Relaxed structures: Ca2LaCu

In Ca2LaCu, one Cu atom in 8 was replaced by Ag or Au. All runs used one cell of 32 atoms, in which the atoms and the lattice relaxed.

Ca2LaCu (P4mm), relaxed in HSE06:
{"group": "P4mm", "cell": {"a": 3.709, "c": 9.711}, "sites": [["Ca", "1a", 0, 0, 0.0001], ["Ca", "1b", 0.5, 0.5, 0.6804], ["Cu", "1b", 0.5, 0.5, 0.1895], ["La", "1a", 0, 0, 0.3614]]}

Ag substituting for Cu in Ca2LaCu (P4mm), 1 in 8, relaxed in r2SCAN:
{"group": "I4mm", "cell": {"a": 10.378, "c": 19.38}, "sites": [["Ag", "2a", 0, 0, 0.4113], ["Ca", "2a", 0, 0, 0.1599], ["Ca", "2a", 0, 0, 0.6579], ["Ca", "4b", 0, 0.5, 0.1575], ["Ca", "8c", 0.2499, 0.2499, 0.6589], ["Ca", "8d", 0, 0.2485, 0.9984], ["Ca", "8d", 0, 0.2549, 0.4995], ["Cu", "2a", 0, 0, 0.9064], ["Cu", "4b", 0, 0.5, 0.4075], ["Cu", "8c", 0.2485, 0.2485, 0.4055], ["La", "8d", 0, 0.2494, 0.8211], ["La", "8d", 0, 0.2592, 0.3189]]}

Ag substituting for Cu in Ca2LaCu (P4mm), 1 in 8, relaxed in PBEsol:
{"group": "I4mm", "cell": {"a": 10.207, "c": 18.847}, "sites": [["Ag", "2a", 0, 0, 0.4112], ["Ca", "2a", 0, 0, 0.1612], ["Ca", "2a", 0, 0, 0.6588], ["Ca", "4b", 0, 0.5, 0.1582], ["Ca", "8c", 0.2499, 0.2499, 0.1597], ["Ca", "8d", 0, 0.2482, 0.999], ["Ca", "8d", 0, 0.2548, 0.5006], ["Cu", "2a", 0, 0, 0.9059], ["Cu", "4b", 0, 0.5, 0.4083], ["Cu", "8c", 0.2484, 0.2484, 0.4062], ["La", "8d", 0, 0.2504, 0.8186], ["La", "8d", 0, 0.2588, 0.317]]}

Ag substituting for Cu in Ca2LaCu (P4mm), 1 in 8, relaxed in HSE06:
{"group": "I4mm", "cell": {"a": 10.526, "c": 19.423}, "sites": [["Ag", "2a", 0, 0, 0.4099], ["Ca", "2a", 0, 0, 0.1603], ["Ca", "2a", 0, 0, 0.6591], ["Ca", "4b", 0, 0.5, 0.1589], ["Ca", "8c", 0.25, 0.25, 0.6599], ["Ca", "8d", 0, 0.2489, 0.9999], ["Ca", "8d", 0, 0.2543, 0.5008], ["Cu", "2a", 0, 0, 0.9055], ["Cu", "4b", 0, 0.5, 0.406], ["Cu", "8c", 0.2491, 0.2491, 0.4046], ["La", "8d", 0, 0.2494, 0.8196], ["La", "8d", 0, 0.2569, 0.3177]]}

Au substituting for Cu in Ca2LaCu (P4mm), 1 in 8, relaxed in r2SCAN:
{"group": "I4mm", "cell": {"a": 10.372, "c": 19.373}, "sites": [["Au", "2a", 0, 0, 0.4117], ["Ca", "2a", 0, 0, 0.1588], ["Ca", "2a", 0, 0, 0.6585], ["Ca", "4b", 0, 0.5, 0.158], ["Ca", "8c", 0.2491, 0.2491, 0.1589], ["Ca", "8d", 0, 0.2493, 0.9981], ["Ca", "8d", 0, 0.2518, 0.4993], ["Cu", "2a", 0, 0, 0.9046], ["Cu", "4b", 0, 0.5, 0.4068], ["Cu", "8c", 0.2476, 0.2476, 0.9056], ["La", "8d", 0, 0.2504, 0.8201], ["La", "8d", 0, 0.2541, 0.3207]]}

Au substituting for Cu in Ca2LaCu (P4mm), 1 in 8, relaxed in PBEsol:
{"group": "I4mm", "cell": {"a": 10.198, "c": 18.869}, "sites": [["Au", "2a", 0, 0, 0.4113], ["Ca", "2a", 0, 0, 0.1599], ["Ca", "2a", 0, 0, 0.6597], ["Ca", "4b", 0, 0.5, 0.1587], ["Ca", "8c", 0.2494, 0.2494, 0.1596], ["Ca", "8d", 0, 0.249, 0.999], ["Ca", "8d", 0, 0.252, 0.5001], ["Cu", "2a", 0, 0, 0.9051], ["Cu", "4b", 0, 0.5, 0.4076], ["Cu", "8c", 0.248, 0.248, 0.9063], ["La", "8d", 0, 0.2509, 0.8182], ["La", "8d", 0, 0.2545, 0.3183]]}

Au substituting for Cu in Ca2LaCu (P4mm), 1 in 8, relaxed in HSE06:
{"group": "I4mm", "cell": {"a": 10.518, "c": 19.396}, "sites": [["Au", "2a", 0, 0, 0.4104], ["Ca", "2a", 0, 0, 0.1594], ["Ca", "2a", 0, 0, 0.6598], ["Ca", "4b", 0, 0.5, 0.1594], ["Ca", "8c", 0.2486, 0.2486, 0.1599], ["Ca", "8d", 0, 0.2495, 0.9991], ["Ca", "8d", 0, 0.2507, 0.5011], ["Cu", "2a", 0, 0, 0.9024], ["Cu", "4b", 0, 0.5, 0.4054], ["Cu", "8c", 0.2471, 0.2471, 0.9048], ["La", "8d", 0, 0.2506, 0.8178], ["La", "8d", 0, 0.2514, 0.3205]]}
